Relaxed structures: Ca2RhAgN

In Ca2RhAgN, one Ca atom in 12 was replaced by Sr, Zr or Cd. All runs used one cell of 30 atoms, in which the atoms and the lattice relaxed.

Ca2RhAgN (P4/mmm), relaxed in r2SCAN+D3(BJ)-ATM:
{"group": "P4/mmm", "cell": {"a": 4.992, "c": 3.787}, "sites": [["Ag", "1c", 0.5, 0.5, 0], ["Ca", "2e", 0, 0.5, 0.5], ["N", "1b", 0, 0, 0.5], ["Rh", "1a", 0, 0, 0]]}

Ca2RhAgN (P4/mmm), relaxed in HSEsol:
{"group": "P4/mmm", "cell": {"a": 5.006, "c": 3.742}, "sites": [["Ag", "1c", 0.5, 0.5, 0], ["Ca", "2e", 0, 0.5, 0.5], ["N", "1b", 0, 0, 0.5], ["Rh", "1a", 0, 0, 0]]}

Sr substituting for Ca in Ca2RhAgN (P4/mmm), 1 in 12, relaxed in r2SCAN:
{"group": "Fmmm", "cell": {"a": 10.076, "b": 10.154, "c": 22.755}, "sites": [["Ag", "8d", 0.25, 0, 0.25], ["Ag", "16n", 0.2402, 0, 0.4143], ["Ca", "4b", 0, 0, 0.5], ["Ca", "8e", 0.25, 0.25, 0], ["Ca", "8i", 0, 0, 0.1657], ["Ca", "8i", 0, 0, 0.3307], ["Ca", "16j", 0.25, 0.25, 0.1669], ["N", "8h", 0, 0.2412, 0.5], ["N", "16m", 0, 0.2486, 0.3333], ["Rh", "8c", 0, 0.25, 0.25], ["Rh", "16m", 0, 0.2425, 0.4164], ["Sr", "4a", 0, 0, 0]]}

Sr substituting for Ca in Ca2RhAgN (P4/mmm), 1 in 12, relaxed in PBEsol:
{"group": "Fmmm", "cell": {"a": 9.974, "b": 10.049, "c": 22.609}, "sites": [["Ag", "8d", 0.25, 0, 0.25], ["Ag", "16n", 0.2398, 0, 0.4145], ["Ca", "4b", 0, 0, 0.5], ["Ca", "8e", 0.25, 0.25, 0], ["Ca", "8i", 0, 0, 0.1656], ["Ca", "8i", 0, 0, 0.3306], ["Ca", "16j", 0.25, 0.25, 0.1669], ["N", "8h", 0, 0.2413, 0.5], ["N", "16m", 0, 0.2487, 0.3333], ["Rh", "8c", 0, 0.25, 0.25], ["Rh", "16m", 0, 0.2423, 0.4165], ["Sr", "4a", 0, 0, 0]]}

Sr substituting for Ca in Ca2RhAgN (P4/mmm), 1 in 12, relaxed in r2SCAN+D3(BJ)-ATM:
{"group": "Fmmm", "cell": {"a": 10.012, "b": 10.09, "c": 22.723}, "sites": [["Ag", "8d", 0.25, 0, 0.25], ["Ag", "16n", 0.2401, 0, 0.4144], ["Ca", "4b", 0, 0, 0.5], ["Ca", "8e", 0.25, 0.25, 0], ["Ca", "8i", 0, 0, 0.1656], ["Ca", "8i", 0, 0, 0.3306], ["Ca", "16j", 0.25, 0.25, 0.1669], ["N", "8h", 0, 0.2412, 0.5], ["N", "16m", 0, 0.2487, 0.3333], ["Rh", "8c", 0, 0.25, 0.25], ["Rh", "16m", 0, 0.2424, 0.4164], ["Sr", "4a", 0, 0, 0]]}

Sr substituting for Ca in Ca2RhAgN (P4/mmm), 1 in 12, relaxed in HSE06:
{"group": "Fmmm", "cell": {"a": 10.18, "b": 10.248, "c": 22.606}, "sites": [["Ag", "8d", 0.25, 0, 0.25], ["Ag", "16n", 0.2413, 0, 0.4143], ["Ca", "4b", 0, 0, 0.5], ["Ca", "8e", 0.25, 0.25, 0], ["Ca", "8i", 0, 0, 0.166], ["Ca", "8i", 0, 0, 0.3309], ["Ca", "16j", 0.25, 0.25, 0.1669], ["N", "8h", 0, 0.2417, 0.5], ["N", "16m", 0, 0.2485, 0.3334], ["Rh", "8c", 0, 0.25, 0.25], ["Rh", "16m", 0, 0.243, 0.4165], ["Sr", "4a", 0, 0, 0]]}

Zr substituting for Ca in Ca2RhAgN (P4/mmm), 1 in 12, relaxed in r2SCAN:
{"group": "Fmmm", "cell": {"a": 9.867, "b": 10.001, "c": 22.887}, "sites": [["Ag", "8c", 0, 0.25, 0.25], ["Ag", "16m", 0, 0.2326, 0.4193], ["Ca", "4a", 0, 0, 0], ["Ca", "8e", 0.25, 0.25, 0], ["Ca", "8i", 0, 0, 0.1634], ["Ca", "8i", 0, 0, 0.3299], ["Ca", "16j", 0.25, 0.25, 0.166], ["N", "8g", 0.2263, 0, 0.5], ["N", "16n", 0.2478, 0, 0.3326], ["Rh", "8d", 0.25, 0, 0.25], ["Rh", "16n", 0.2344, 0, 0.4155], ["Zr", "4b", 0, 0, 0.5]]}

Zr substituting for Ca in Ca2RhAgN (P4/mmm), 1 in 12, relaxed in PBEsol:
{"group": "Fmmm", "cell": {"a": 9.776, "b": 9.901, "c": 22.729}, "sites": [["Ag", "8c", 0, 0.25, 0.25], ["Ag", "16m", 0, 0.2313, 0.4194], ["Ca", "4a", 0, 0, 0], ["Ca", "8e", 0.25, 0.25, 0], ["Ca", "8i", 0, 0, 0.1633], ["Ca", "8i", 0, 0, 0.3295], ["Ca", "16j", 0.25, 0.25, 0.1661], ["N", "8g", 0.2276, 0, 0.5], ["N", "16n", 0.2477, 0, 0.3327], ["Rh", "8d", 0.25, 0, 0.25], ["Rh", "16n", 0.2342, 0, 0.4157], ["Zr", "4b", 0, 0, 0.5]]}

Zr substituting for Ca in Ca2RhAgN (P4/mmm), 1 in 12, relaxed in r2SCAN+D3(BJ)-ATM:
{"group": "Fmmm", "cell": {"a": 9.807, "b": 9.939, "c": 22.854}, "sites": [["Ag", "8c", 0, 0.25, 0.25], ["Ag", "16m", 0, 0.2333, 0.4192], ["Ca", "4a", 0, 0, 0], ["Ca", "8e", 0.25, 0.25, 0], ["Ca", "8i", 0, 0, 0.1635], ["Ca", "8i", 0, 0, 0.3299], ["Ca", "16j", 0.25, 0.25, 0.166], ["N", "8g", 0.2274, 0, 0.5], ["N", "16n", 0.248, 0, 0.3326], ["Rh", "8d", 0.25, 0, 0.25], ["Rh", "16n", 0.235, 0, 0.4156], ["Zr", "4b", 0, 0, 0.5]]}

Zr substituting for Ca in Ca2RhAgN (P4/mmm), 1 in 12, relaxed in HSE06:
{"group": "Fmmm", "cell": {"a": 9.953, "b": 10.089, "c": 22.75}, "sites": [["Ag", "8c", 0, 0.25, 0.25], ["Ag", "16m", 0, 0.233, 0.4192], ["Ca", "4a", 0, 0, 0], ["Ca", "8e", 0.25, 0.25, 0], ["Ca", "8i", 0, 0, 0.1632], ["Ca", "8i", 0, 0, 0.3307], ["Ca", "16j", 0.25, 0.25, 0.1657], ["N", "8g", 0.2218, 0, 0.5], ["N", "16n", 0.2473, 0, 0.3321], ["Rh", "8d", 0.25, 0, 0.25], ["Rh", "16n", 0.2331, 0, 0.4151], ["Zr", "4b", 0, 0, 0.5]]}

Cd substituting for Ca in Ca2RhAgN (P4/mmm), 1 in 12, relaxed in r2SCAN:
{"group": "Fmmm", "cell": {"a": 9.96, "b": 10.068, "c": 22.712}, "sites": [["Ag", "8d", 0.25, 0, 0.25], ["Ag", "16n", 0.2303, 0, 0.0784], ["Ca", "4b", 0, 0, 0.5], ["Ca", "8e", 0.25, 0.25, 0], ["Ca", "8i", 0, 0, 0.1675], ["Ca", "8i", 0, 0, 0.3376], ["Ca", "16j", 0.25, 0.25, 0.166], ["Cd", "4a", 0, 0, 0], ["N", "8h", 0, 0.2447, 0.5], ["N", "16m", 0, 0.2487, 0.167], ["Rh", "8c", 0, 0.25, 0.25], ["Rh", "16m", 0, 0.2469, 0.0831]]}

Cd substituting for Ca in Ca2RhAgN (P4/mmm), 1 in 12, relaxed in PBEsol:
{"group": "Fmmm", "cell": {"a": 9.865, "b": 9.947, "c": 22.575}, "sites": [["Ag", "8d", 0.25, 0, 0.25], ["Ag", "16n", 0.2297, 0, 0.0786], ["Ca", "4b", 0, 0, 0.5], ["Ca", "8e", 0.25, 0.25, 0], ["Ca", "8i", 0, 0, 0.168], ["Ca", "8i", 0, 0, 0.3379], ["Ca", "16j", 0.25, 0.25, 0.1659], ["Cd", "4a", 0, 0, 0], ["N", "8h", 0, 0.2457, 0.5], ["N", "16m", 0, 0.2486, 0.167], ["Rh", "8c", 0, 0.25, 0.25], ["Rh", "16m", 0, 0.245, 0.0831]]}

Cd substituting for Ca in Ca2RhAgN (P4/mmm), 1 in 12, relaxed in r2SCAN+D3(BJ)-ATM:
{"group": "Fmmm", "cell": {"a": 9.9, "b": 9.994, "c": 22.686}, "sites": [["Ag", "8d", 0.25, 0, 0.25], ["Ag", "16n", 0.2306, 0, 0.0786], ["Ca", "4b", 0, 0, 0.5], ["Ca", "8e", 0.25, 0.25, 0], ["Ca", "8i", 0, 0, 0.1677], ["Ca", "8i", 0, 0, 0.3378], ["Ca", "16j", 0.25, 0.25, 0.1659], ["Cd", "4a", 0, 0, 0], ["N", "8h", 0, 0.2455, 0.5], ["N", "16m", 0, 0.2487, 0.167], ["Rh", "8c", 0, 0.25, 0.25], ["Rh", "16m", 0, 0.2463, 0.0831]]}

Cd substituting for Ca in Ca2RhAgN (P4/mmm), 1 in 12, relaxed in HSE06:
{"group": "Fmmm", "cell": {"a": 10.054, "b": 10.182, "c": 22.55}, "sites": [["Ag", "8d", 0.25, 0, 0.25], ["Ag", "16n", 0.2325, 0, 0.0783], ["Ca", "4b", 0, 0, 0.5], ["Ca", "8e", 0.25, 0.25, 0], ["Ca", "8i", 0, 0, 0.1666], ["Ca", "8i", 0, 0, 0.3375], ["Ca", "16j", 0.25, 0.25, 0.1658], ["Cd", "4a", 0, 0, 0], ["N", "8h", 0, 0.2443, 0.5], ["N", "16m", 0, 0.249, 0.1672], ["Rh", "8c", 0, 0.25, 0.25], ["Rh", "16m", 0, 0.2483, 0.0831]]}

Cd substituting for Ca in Ca2RhAgN (P4/mmm), 1 in 12, relaxed in HSEsol:
{"group": "Fmmm", "cell": {"a": 9.925, "b": 10.009, "c": 22.419}, "sites": [["Ag", "8d", 0.25, 0, 0.25], ["Ag", "16n", 0.2294, 0, 0.0781], ["Ca", "4b", 0, 0, 0.5], ["Ca", "8e", 0.25, 0.25, 0], ["Ca", "8i", 0, 0, 0.1677], ["Ca", "8i", 0, 0, 0.3382], ["Ca", "16j", 0.25, 0.25, 0.1656], ["Cd", "4a", 0, 0, 0], ["N", "8h", 0, 0.2472, 0.5], ["N", "16m", 0, 0.2484, 0.1672], ["Rh", "8c", 0, 0.25, 0.25], ["Rh", "16m", 0, 0.245, 0.0832]]}
